Relaxed structures: K2TeBr4I2

In K2TeBr4I2, a fraction x of the K atoms was replaced by Rb. Every composition used one cell of 18 atoms with 4 of these sites, and the atoms and the lattice relaxed.

RbK3Te2Br8I4 (Pm), relaxed in PBEsol (VASP):
{"group": "Pm", "cell": {"a": 7.876, "b": 7.628, "c": 10.942, "beta": 91.43}, "sites": [["Br", "2c", 0.2371, 0.2499, 0.0437], ["Br", "2c", 0.2669, 0.2481, 0.4537], ["Br", "2c", 0.7473, 0.2543, 0.542], ["Br", "2c", 0.7579, 0.2512, 0.9613], ["I", "1a", 0.0642, 0, 0.7396], ["I", "1a", 0.9201, 0, 0.2627], ["I", "1b", 0.4206, 0.5, 0.7584], ["I", "1b", 0.5831, 0.5, 0.2379], ["K", "1a", 0.4672, 0, 0.2437], ["K", "1b", 0.0364, 0.5, 0.2546], ["K", "1b", 0.9649, 0.5, 0.7545], ["Rb", "1a", 0.5238, 0, 0.7475], ["Te", "1a", 0.9961, 0, 0.0024], ["Te", "1b", 0.5053, 0.5, 0.4975]]}

RbK3Te2Br8I4 (Pm), relaxed in r2SCAN (VASP):
{"group": "Pm", "cell": {"a": 7.971, "b": 7.736, "c": 11.2, "beta": 91.34}, "sites": [["Br", "2c", 0.2362, 0.2469, 0.0445], ["Br", "2c", 0.2685, 0.2508, 0.4523], ["Br", "2c", 0.7437, 0.2564, 0.5426], ["Br", "2c", 0.7614, 0.2492, 0.9611], ["I", "1a", 0.0668, 0, 0.7442], ["I", "1a", 0.918, 0, 0.258], ["I", "1b", 0.4166, 0.5, 0.7536], ["I", "1b", 0.5863, 0.5, 0.2427], ["K", "1a", 0.4641, 0, 0.2449], ["K", "1b", 0.0405, 0.5, 0.2528], ["K", "1b", 0.96, 0.5, 0.7538], ["Rb", "1a", 0.5266, 0, 0.7491], ["Te", "1a", 0.9969, 0, 0.0025], ["Te", "1b", 0.5047, 0.5, 0.4974]]}

RbKTeBr4I2 (Cm), relaxed in HSE06 (VASP):
{"group": "Cm", "cell": {"a": 13.744, "b": 7.857, "c": 8.107, "beta": 124.27}, "sites": [["Br", "4b", 0.0423, 0.2462, 0.8154], ["Br", "4b", 0.4572, 0.2611, 0.1935], ["I", "2a", 0.2504, 0.5, 0.6692], ["I", "2a", 0.2512, 0, 0.3217], ["K", "2a", 0.2488, 0.5, 0.2096], ["Rb", "2a", 0.2505, 0, 0.7799], ["Te", "2a", 0.0002, 0, 0.0018]]}

RbKTeBr4I2 (Cm), relaxed in PBEsol (VASP):
{"group": "Cm", "cell": {"a": 13.325, "b": 7.657, "c": 7.926, "beta": 125.0}, "sites": [["Br", "4b", 0.0401, 0.2453, 0.7967], ["Br", "4b", 0.4605, 0.247, 0.1948], ["I", "2a", 0.2368, 0.5, 0.6716], ["I", "2a", 0.2614, 0, 0.3382], ["K", "2a", 0.2499, 0, 0.7822], ["Rb", "2a", 0.2509, 0.5, 0.2267], ["Te", "2a", 0.4998, 0.5, 0.9984]]}

RbKTeBr4I2 (Cm), relaxed in r2SCAN (VASP):
{"group": "Cm", "cell": {"a": 13.648, "b": 7.767, "c": 7.989, "beta": 124.71}, "sites": [["Br", "4b", 0.0392, 0.2506, 0.8065], ["Br", "4b", 0.4604, 0.2574, 0.2028], ["I", "2a", 0.2439, 0.5, 0.6649], ["I", "2a", 0.2577, 0, 0.3249], ["K", "2a", 0.2505, 0.5, 0.212], ["Rb", "2a", 0.2487, 0, 0.7777], ["Te", "2a", 0.0002, 0, 0.0018]]}

KRb3Te2Br8I4 (Pm), relaxed in PBEsol (VASP):
{"group": "Pm", "cell": {"a": 7.891, "b": 7.683, "c": 11.009, "beta": 91.06}, "sites": [["Br", "2c", 0.2435, 0.2481, 0.0342], ["Br", "2c", 0.2525, 0.2542, 0.4684], ["Br", "2c", 0.733, 0.2475, 0.5354], ["Br", "2c", 0.7617, 0.247, 0.9612], ["I", "1a", 0.0759, 0, 0.7383], ["I", "1a", 0.9389, 0, 0.2601], ["I", "1b", 0.4387, 0.5, 0.7637], ["I", "1b", 0.5578, 0.5, 0.2397], ["K", "1a", 0.5375, 0, 0.7539], ["Rb", "1a", 0.4724, 0, 0.2549], ["Rb", "1b", 0.0242, 0.5, 0.2469], ["Rb", "1b", 0.9747, 0.5, 0.7436], ["Te", "1a", 0.0039, 0, 0.9981], ["Te", "1b", 0.4947, 0.5, 0.5022]]}

KRb3Te2Br8I4 (Pm), relaxed in r2SCAN (VASP):
{"group": "Pm", "cell": {"a": 7.984, "b": 7.798, "c": 11.278, "beta": 90.9}, "sites": [["Br", "2c", 0.2406, 0.2458, 0.0343], ["Br", "2c", 0.2547, 0.2567, 0.4689], ["Br", "2c", 0.7313, 0.2503, 0.5355], ["Br", "2c", 0.7635, 0.2442, 0.9607], ["I", "1a", 0.0783, 0, 0.743], ["I", "1a", 0.9366, 0, 0.2555], ["I", "1b", 0.4373, 0.5, 0.759], ["I", "1b", 0.559, 0.5, 0.2442], ["K", "1a", 0.5422, 0, 0.7528], ["Rb", "1a", 0.4688, 0, 0.2548], ["Rb", "1b", 0.0266, 0.5, 0.2475], ["Rb", "1b", 0.9723, 0.5, 0.744], ["Te", "1a", 0.0038, 0, 0.9979], ["Te", "1b", 0.4948, 0.5, 0.5024]]}

Rb2TeBr4I2 (C2/m), relaxed in HSE06 (VASP):
{"group": "C2/m", "cell": {"a": 13.842, "b": 7.923, "c": 8.138, "beta": 124.6}, "sites": [["Br", "8j", 0.0343, 0.2407, 0.802], ["I", "4i", 0.2477, 0.5, 0.6859], ["Rb", "4i", 0.2487, 0.5, 0.2204], ["Te", "2a", 0, 0, 0]]}

Rb2TeBr4I2 (C2/m), relaxed in PBEsol (VASP):
{"group": "C2/m", "cell": {"a": 13.46, "b": 7.716, "c": 7.9, "beta": 125.05}, "sites": [["Br", "8j", 0.0305, 0.2476, 0.7897], ["I", "4i", 0.2378, 0.5, 0.6814], ["Rb", "4i", 0.2497, 0, 0.7751], ["Te", "2a", 0, 0, 0]]}
